YScGa2N4 (I-4m2)

The starting structure is that of ScN (Fm-3m), with 1/2 of the Sc replaced by Ga and 1/4 of the Sc replaced by Y in one ordered arrangement.

Structure relaxed by HSE06 in the program VASP. Also run on that structure: RPA@r2SCAN (VASP). Relaxed separately: r2SCAN (VASP).

Computing times, on virtual CPUs of a shared Intel Xeon server
Method | k-points | One run
HSE06 (VASP) | 3×3×3 | 9.4 min on 8 CPUs
r2SCAN (VASP) | 8×8×8 | 4.9 min on 1 CPU
mBJ (VASP) | 8×8×8 | 6.9 min on 1 CPU
LMBJ (VASP) | 8×8×8 | 8.3 min on 1 CPU
r2SCANh (VASP) | 4×4×4 | 9.6 min on 16 CPUs
RPA@r2SCAN (VASP) | n/a | 53 min on 16 CPUs
One run is the wall time to compute the 8-atom cell from scratch, at fixed geometry with those k-points, plus any analysis of its bands, orbitals and charges, which differs between methods. Semilocal runs correct the energies, forces and stresses of HSE06 (VASP) for a coarse k-mesh, and a single run's time leaves them out. The RPA's time for a cell covers about twenty starts of its program, on the primitive cell and several k-meshes, which count as one run.

A machine-learned potential finds that this structure, once disturbed, distorts and gains at least 67 meV per atom. The RPA's numerical error is about 5 meV per atom in a crystal with a clear gap and 15 in one without, or at times three times that, so it doesn't resolve smaller differences. Optical values are for the mean permittivity over polarisations, from direct transitions, broadened by 0.1 eV or more, and lack excitons, local fields and phonons. They have a k-mesh of their own (16×16×16), which can leave them a few per cent off. For HSE06 they come from its own bands, often on a coarser mesh. The onset of absorption is not the band gap. In tests on known crystals, it was typically 23% too low in PBEsol and 8% too low in r2SCAN, but 9% too high with the hybrid HSE06. In tests on transparent crystals, the index at 589 nm was typically 11% too high in PBEsol and 6% too high in r2SCAN, and 3 or 4% off with the hybrid HSE06. The HSE06 k-mesh is coarse, which can put its gap about 0.1 eV off.

The crystal is tetragonal (I-4m2). Its primitive cell in extended XYZ format, in Å:
8
Lattice="-2.3279 2.3279 4.2205 2.3279 -2.3279 4.2205 2.3279 2.3279 -4.2205" pbc="T T T"
N 0 0 6.17
N 2.328 0 4.142
N 0 0 2.271
N 2.328 0 0.079
Sc 0 2.328 2.11
Ga 0 0 4.221
Ga 2.328 0 2.11
Y 0 0 0

Property | HSE06 | r2SCAN | RPA@r2SCAN
Band gap (eV) | 2.63 | 1.93 | n/a
Formation energy (eV/atom) | −0.953 | −1.049 | −0.977
Volume per atom (Å³) | 11.44 | 11.55 | n/a
Onset of strong absorption (10 per μm), in eV | 3.87 | 3.06 | n/a
Reflectance at 589 nm (%) | 21.7 | 26.5 | n/a
Refractive index at 589 nm | 2.75 | 3.12 | n/a

In HSE06 the gap is direct; the valence edge is mainly N p; the conduction edge is mainly Sc d and Y d.

At 0 K, the machine-learned potential PET-MAD-S 1.6 finds it unstable, with imaginary vibration at the zone centre (down to 221i cm⁻¹).